Relaxed structures: Cd4S3Se

In Cd4S3Se, every Cd atom was replaced by Zn or Hg. Each began in the structure of Cd4S3Se, and the atoms and the lattice relaxed within its symmetry.

Cd4S3Se (P3m1), relaxed in LDA+U (Quantum ESPRESSO):
{"group": "P3m1", "cell": {"a": 4.122, "c": 13.458}, "sites": [["Cd", "1a", 0, 0, 0.2423], ["Cd", "1a", 0, 0, 0.7528], ["Cd", "1c", "2/3", "1/3", 0.5087], ["Cd", "1c", "2/3", "1/3", 0.9976], ["S", "1a", 0, 0, 0.9389], ["S", "1c", "2/3", "1/3", 0.1837], ["S", "1c", "2/3", "1/3", 0.6941], ["Se", "1a", 0, 0, 0.436]]}

Cd4S3Se (P3m1), relaxed in r2SCAN+SOC (our DFT code):
{"group": "P3m1", "cell": {"a": 4.205, "c": 13.691}, "sites": [["Cd", "1a", 0, 0, 0.2422], ["Cd", "1a", 0, 0, 0.7527], ["Cd", "1c", "2/3", "1/3", 0.5083], ["Cd", "1c", "2/3", "1/3", 0.9974], ["S", "1a", 0, 0, 0.939], ["S", "1c", "2/3", "1/3", 0.1838], ["S", "1c", "2/3", "1/3", 0.6942], ["Se", "1a", 0, 0, 0.4364]]}

Zn4S3Se (P3m1), relaxed in LDA+U (Quantum ESPRESSO):
{"group": "P3m1", "cell": {"a": 3.794, "c": 12.476}, "sites": [["S", "1a", 0, 0, 0.9382], ["S", "1c", "2/3", "1/3", 0.183], ["S", "1c", "2/3", "1/3", 0.6933], ["Se", "1a", 0, 0, 0.4361], ["Zn", "1a", 0, 0, 0.2425], ["Zn", "1a", 0, 0, 0.7533], ["Zn", "1c", "2/3", "1/3", 0.5093], ["Zn", "1c", "2/3", "1/3", 0.9981]]}

Zn4S3Se (P3m1), relaxed in r2SCAN+SOC (our DFT code):
{"group": "P3m1", "cell": {"a": 3.854, "c": 12.658}, "sites": [["S", "1a", 0, 0, 0.9381], ["S", "1c", "2/3", "1/3", 0.1831], ["S", "1c", "2/3", "1/3", 0.6933], ["Se", "1a", 0, 0, 0.4365], ["Zn", "1a", 0, 0, 0.2426], ["Zn", "1a", 0, 0, 0.7532], ["Zn", "1c", "2/3", "1/3", 0.5092], ["Zn", "1c", "2/3", "1/3", 0.9981]]}

Hg4S3Se (P3m1), relaxed in LDA+U (Quantum ESPRESSO):
{"group": "P3m1", "cell": {"a": 4.158, "c": 13.601}, "sites": [["Hg", "1a", 0, 0, 0.242], ["Hg", "1a", 0, 0, 0.7527], ["Hg", "1c", "2/3", "1/3", 0.5094], ["Hg", "1c", "2/3", "1/3", 0.9974], ["S", "1a", 0, 0, 0.9389], ["S", "1c", "2/3", "1/3", 0.1838], ["S", "1c", "2/3", "1/3", 0.6941], ["Se", "1a", 0, 0, 0.4358]]}

Hg4S3Se (P3m1), relaxed in r2SCAN+SOC (our DFT code):
{"group": "P3m1", "cell": {"a": 4.219, "c": 13.813}, "sites": [["Hg", "1a", 0, 0, 0.2423], ["Hg", "1a", 0, 0, 0.7528], ["Hg", "1c", "2/3", "1/3", 0.5092], ["Hg", "1c", "2/3", "1/3", 0.9976], ["S", "1a", 0, 0, 0.9387], ["S", "1c", "2/3", "1/3", 0.1837], ["S", "1c", "2/3", "1/3", 0.6938], ["Se", "1a", 0, 0, 0.4359]]}

Hg4S3Se (P3m1), held on the lattice of Cd4S3Se, relaxed in r2SCAN (our DFT code):
{"group": "P3m1", "cell": {"a": 4.207, "c": 13.694}, "sites": [["Hg", "1a", 0, 0, 0.2418], ["Hg", "1a", 0, 0, 0.7524], ["Hg", "1c", "2/3", "1/3", 0.509], ["Hg", "1c", "2/3", "1/3", 0.9971], ["S", "1a", 0, 0, 0.9392], ["S", "1c", "2/3", "1/3", 0.1841], ["S", "1c", "2/3", "1/3", 0.6944], ["Se", "1a", 0, 0, 0.436]]}

Hg4S3Se (P3m1), held on the lattice of Cd4S3Se, relaxed in PBEsol (our DFT code):
{"group": "P3m1", "cell": {"a": 4.167, "c": 13.583}, "sites": [["Hg", "1a", 0, 0, 0.2417], ["Hg", "1a", 0, 0, 0.7525], ["Hg", "1c", "2/3", "1/3", 0.5093], ["Hg", "1c", "2/3", "1/3", 0.9971], ["S", "1a", 0, 0, 0.9392], ["S", "1c", "2/3", "1/3", 0.1839], ["S", "1c", "2/3", "1/3", 0.6945], ["Se", "1a", 0, 0, 0.4358]]}

Hg4S3Se (P3m1), held on the lattice of Cd4S3Se, relaxed in LDA+U (Quantum ESPRESSO):
{"group": "P3m1", "cell": {"a": 4.122, "c": 13.458}, "sites": [["Hg", "1a", 0, 0, 0.2417], ["Hg", "1a", 0, 0, 0.7525], ["Hg", "1c", "2/3", "1/3", 0.5096], ["Hg", "1c", "2/3", "1/3", 0.9972], ["S", "1a", 0, 0, 0.9391], ["S", "1c", "2/3", "1/3", 0.1839], ["S", "1c", "2/3", "1/3", 0.6944], ["Se", "1a", 0, 0, 0.4356]]}

Hg4S3Se (P3m1), held on the lattice of Cd4S3Se, relaxed in r2SCAN+SOC (our DFT code):
{"group": "P3m1", "cell": {"a": 4.205, "c": 13.691}, "sites": [["Hg", "1a", 0, 0, 0.2418], ["Hg", "1a", 0, 0, 0.7524], ["Hg", "1c", "2/3", "1/3", 0.509], ["Hg", "1c", "2/3", "1/3", 0.9971], ["S", "1a", 0, 0, 0.9392], ["S", "1c", "2/3", "1/3", 0.184], ["S", "1c", "2/3", "1/3", 0.6943], ["Se", "1a", 0, 0, 0.4361]]}
